Relaxed structures: MgTiPtPd

In MgTiPtPd, every Pd atom was replaced by Cu, Zn or Ir. Each began in the structure of MgTiPtPd, and the atoms and the lattice relaxed within its symmetry.

MgTiPtPd (F-43m), relaxed in SOGGA11 (VASP):
{"group": "F-43m", "cell": {"a": 6.351}, "sites": [["Mg", "4a", 0, 0, 0], ["Pd", "4c", 0.25, 0.25, 0.25], ["Pt", "4d", 0.25, 0.25, 0.75], ["Ti", "4b", 0, 0, 0.5]]}

MgTiPtPd (F-43m), relaxed in WC (GPAW):
{"group": "F-43m", "cell": {"a": 6.274}, "sites": [["Mg", "4a", 0, 0, 0], ["Pd", "4c", 0.25, 0.25, 0.25], ["Pt", "4d", 0.25, 0.25, 0.75], ["Ti", "4b", 0, 0, 0.5]]}

MgTiPtPd (F-43m), relaxed in r2SCAN+SOC (our DFT code):
{"group": "F-43m", "cell": {"a": 6.289}, "sites": [["Mg", "4a", 0, 0, 0], ["Pd", "4c", 0.25, 0.25, 0.25], ["Pt", "4d", 0.25, 0.25, 0.75], ["Ti", "4b", 0, 0, 0.5]]}

MgTiPtPd (F-43m), relaxed in HSE06 (our DFT code):
{"group": "F-43m", "cell": {"a": 6.286}, "sites": [["Mg", "4a", 0, 0, 0], ["Pd", "4c", 0.25, 0.25, 0.25], ["Pt", "4d", 0.25, 0.25, 0.75], ["Ti", "4b", 0, 0, 0.5]]}

MgTiPtPd (F-43m), relaxed in HSE12s (our DFT code):
{"group": "F-43m", "cell": {"a": 6.278}, "sites": [["Mg", "4a", 0, 0, 0], ["Pd", "4c", 0.25, 0.25, 0.25], ["Pt", "4d", 0.25, 0.25, 0.75], ["Ti", "4b", 0, 0, 0.5]]}

MgTiPtCu (F-43m), relaxed in PBEsol (our DFT code):
{"group": "F-43m", "cell": {"a": 6.187}, "sites": [["Cu", "4c", 0.25, 0.25, 0.25], ["Mg", "4a", 0, 0, 0], ["Pt", "4d", 0.25, 0.25, 0.75], ["Ti", "4b", 0, 0, 0.5]]}

MgTiPtCu (F-43m), relaxed in SOGGA11 (VASP):
{"group": "F-43m", "cell": {"a": 6.302}, "sites": [["Cu", "4c", 0.25, 0.25, 0.25], ["Mg", "4a", 0, 0, 0], ["Pt", "4d", 0.25, 0.25, 0.75], ["Ti", "4b", 0, 0, 0.5]]}

MgTiPtCu (F-43m), relaxed in WC (GPAW):
{"group": "F-43m", "cell": {"a": 6.201}, "sites": [["Cu", "4c", 0.25, 0.25, 0.25], ["Mg", "4a", 0, 0, 0], ["Pt", "4d", 0.25, 0.25, 0.75], ["Ti", "4b", 0, 0, 0.5]]}

MgTiPtCu (F-43m), relaxed in r2SCAN+SOC (our DFT code):
{"group": "F-43m", "cell": {"a": 6.211}, "sites": [["Cu", "4c", 0.25, 0.25, 0.25], ["Mg", "4a", 0, 0, 0], ["Pt", "4d", 0.25, 0.25, 0.75], ["Ti", "4b", 0, 0, 0.5]]}

MgTiPtCu (F-43m), relaxed in HSE06 (our DFT code):
{"group": "F-43m", "cell": {"a": 6.224}, "sites": [["Cu", "4c", 0.25, 0.25, 0.25], ["Mg", "4a", 0, 0, 0], ["Pt", "4d", 0.25, 0.25, 0.75], ["Ti", "4b", 0, 0, 0.5]]}

MgTiPtCu (F-43m), relaxed in HSE12s (our DFT code):
{"group": "F-43m", "cell": {"a": 6.222}, "sites": [["Cu", "4c", 0.25, 0.25, 0.25], ["Mg", "4a", 0, 0, 0], ["Pt", "4d", 0.25, 0.25, 0.75], ["Ti", "4b", 0, 0, 0.5]]}

MgTiPtZn (F-43m), relaxed in PBEsol (our DFT code):
{"group": "F-43m", "cell": {"a": 6.254}, "sites": [["Mg", "4a", 0, 0, 0], ["Pt", "4d", 0.25, 0.25, 0.75], ["Ti", "4b", 0, 0, 0.5], ["Zn", "4c", 0.25, 0.25, 0.25]]}

MgTiPtZn (F-43m), relaxed in SOGGA11 (VASP):
{"group": "F-43m", "cell": {"a": 6.375}, "sites": [["Mg", "4a", 0, 0, 0], ["Pt", "4d", 0.25, 0.25, 0.75], ["Ti", "4b", 0, 0, 0.5], ["Zn", "4c", 0.25, 0.25, 0.25]]}

MgTiPtZn (F-43m), relaxed in WC (GPAW):
{"group": "F-43m", "cell": {"a": 6.265}, "sites": [["Mg", "4a", 0, 0, 0], ["Pt", "4d", 0.25, 0.25, 0.75], ["Ti", "4b", 0, 0, 0.5], ["Zn", "4c", 0.25, 0.25, 0.25]]}

MgTiPtZn (F-43m), relaxed in r2SCAN+SOC (our DFT code):
{"group": "F-43m", "cell": {"a": 6.278}, "sites": [["Mg", "4a", 0, 0, 0], ["Pt", "4d", 0.25, 0.25, 0.75], ["Ti", "4b", 0, 0, 0.5], ["Zn", "4c", 0.25, 0.25, 0.25]]}

MgTiPtZn (F-43m), relaxed in HSE06 (our DFT code):
{"group": "F-43m", "cell": {"a": 6.288}, "sites": [["Mg", "4a", 0, 0, 0], ["Pt", "4d", 0.25, 0.25, 0.75], ["Ti", "4b", 0, 0, 0.5], ["Zn", "4c", 0.25, 0.25, 0.25]]}

MgTiPtZn (F-43m), relaxed in HSE12s (our DFT code):
{"group": "F-43m", "cell": {"a": 6.286}, "sites": [["Mg", "4a", 0, 0, 0], ["Pt", "4d", 0.25, 0.25, 0.75], ["Ti", "4b", 0, 0, 0.5], ["Zn", "4c", 0.25, 0.25, 0.25]]}

MgTiPtIr (F-43m), unstable to distortion according to a learned potential, relaxed in PBEsol (our DFT code):
{"group": "F-43m", "cell": {"a": 6.202}, "sites": [["Ir", "4c", 0.25, 0.25, 0.25], ["Mg", "4a", 0, 0, 0], ["Pt", "4d", 0.25, 0.25, 0.75], ["Ti", "4b", 0, 0, 0.5]]}

MgTiPtIr (F-43m), unstable to distortion according to a learned potential, relaxed in SOGGA11 (VASP):
{"group": "F-43m", "cell": {"a": 6.274}, "sites": [["Ir", "4c", 0.25, 0.25, 0.25], ["Mg", "4a", 0, 0, 0], ["Pt", "4d", 0.25, 0.25, 0.75], ["Ti", "4b", 0, 0, 0.5]]}

MgTiPtIr (F-43m), unstable to distortion according to a learned potential, relaxed in WC (GPAW):
{"group": "F-43m", "cell": {"a": 6.216}, "sites": [["Ir", "4c", 0.25, 0.25, 0.25], ["Mg", "4a", 0, 0, 0], ["Pt", "4d", 0.25, 0.25, 0.75], ["Ti", "4b", 0, 0, 0.5]]}

MgTiPtIr (F-43m), unstable to distortion according to a learned potential, relaxed in r2SCAN+SOC (our DFT code):
{"group": "F-43m", "cell": {"a": 6.227}, "sites": [["Ir", "4c", 0.25, 0.25, 0.25], ["Mg", "4a", 0, 0, 0], ["Pt", "4d", 0.25, 0.25, 0.75], ["Ti", "4b", 0, 0, 0.5]]}

MgTiPtIr (F-43m), unstable to distortion according to a learned potential, relaxed in HSE06 (our DFT code):
{"group": "F-43m", "cell": {"a": 6.212}, "sites": [["Ir", "4c", 0.25, 0.25, 0.25], ["Mg", "4a", 0, 0, 0], ["Pt", "4d", 0.25, 0.25, 0.75], ["Ti", "4b", 0, 0, 0.5]]}

MgTiPtIr (F-43m), unstable to distortion according to a learned potential, relaxed in HSE12s (our DFT code):
{"group": "F-43m", "cell": {"a": 6.2}, "sites": [["Ir", "4c", 0.25, 0.25, 0.25], ["Mg", "4a", 0, 0, 0], ["Pt", "4d", 0.25, 0.25, 0.75], ["Ti", "4b", 0, 0, 0.5]]}

MgTiPtCu (F-43m), held on the lattice of MgTiPtPd, relaxed in r2SCAN (our DFT code):
{"group": "F-43m", "cell": {"a": 6.293}, "sites": [["Cu", "4c", 0.25, 0.25, 0.25], ["Mg", "4a", 0, 0, 0], ["Pt", "4d", 0.25, 0.25, 0.75], ["Ti", "4b", 0, 0, 0.5]]}

MgTiPtCu (F-43m), held on the lattice of MgTiPtPd, relaxed in PBEsol (our DFT code):
{"group": "F-43m", "cell": {"a": 6.26}, "sites": [["Cu", "4c", 0.25, 0.25, 0.25], ["Mg", "4a", 0, 0, 0], ["Pt", "4d", 0.25, 0.25, 0.75], ["Ti", "4b", 0, 0, 0.5]]}

MgTiPtCu (F-43m), held on the lattice of MgTiPtPd, relaxed in SOGGA11 (VASP):
{"group": "F-43m", "cell": {"a": 6.351}, "sites": [["Cu", "4c", 0.25, 0.25, 0.25], ["Mg", "4a", 0, 0, 0], ["Pt", "4d", 0.25, 0.25, 0.75], ["Ti", "4b", 0, 0, 0.5]]}

MgTiPtCu (F-43m), held on the lattice of MgTiPtPd, relaxed in WC (GPAW):
{"group": "F-43m", "cell": {"a": 6.274}, "sites": [["Cu", "4c", 0.25, 0.25, 0.25], ["Mg", "4a", 0, 0, 0], ["Pt", "4d", 0.25, 0.25, 0.75], ["Ti", "4b", 0, 0, 0.5]]}

MgTiPtCu (F-43m), held on the lattice of MgTiPtPd, relaxed in r2SCAN+SOC (our DFT code):
{"group": "F-43m", "cell": {"a": 6.289}, "sites": [["Cu", "4c", 0.25, 0.25, 0.25], ["Mg", "4a", 0, 0, 0], ["Pt", "4d", 0.25, 0.25, 0.75], ["Ti", "4b", 0, 0, 0.5]]}

MgTiPtCu (F-43m), held on the lattice of MgTiPtPd, relaxed in HSE06 (our DFT code):
{"group": "F-43m", "cell": {"a": 6.286}, "sites": [["Cu", "4c", 0.25, 0.25, 0.25], ["Mg", "4a", 0, 0, 0], ["Pt", "4d", 0.25, 0.25, 0.75], ["Ti", "4b", 0, 0, 0.5]]}

MgTiPtCu (F-43m), held on the lattice of MgTiPtPd, relaxed in HSE12s (our DFT code):
{"group": "F-43m", "cell": {"a": 6.278}, "sites": [["Cu", "4c", 0.25, 0.25, 0.25], ["Mg", "4a", 0, 0, 0], ["Pt", "4d", 0.25, 0.25, 0.75], ["Ti", "4b", 0, 0, 0.5]]}
